Relaxed structures: PbZrO3

The crystal structure of PbZrO3 was changed from Pm-3m to Pmmm or P4mm. The composition was held, and the atoms and the lattice relaxed within each structure's symmetry.

PbZrO3 (P4mm), unstable to distortion according to a learned potential, relaxed in r2SCAN (VASP):
{"group": "P4mm", "cell": {"a": 4.138, "c": 4.277}, "sites": [["O", "1b", 0.5, 0.5, 0.0244], ["O", "2c", 0, 0.5, 0.4849], ["Pb", "1a", 0, 0, 0.1337], ["Zr", "1b", 0.5, 0.5, 0.5624]]}

PbZrO3 (P4mm), unstable to distortion according to a learned potential, relaxed in revTPSS (VASP):
{"group": "P4mm", "cell": {"a": 4.142, "c": 4.271}, "sites": [["O", "1b", 0.5, 0.5, 0.0279], ["O", "2c", 0, 0.5, 0.4862], ["Pb", "1a", 0, 0, 0.1276], ["Zr", "1b", 0.5, 0.5, 0.5622]]}
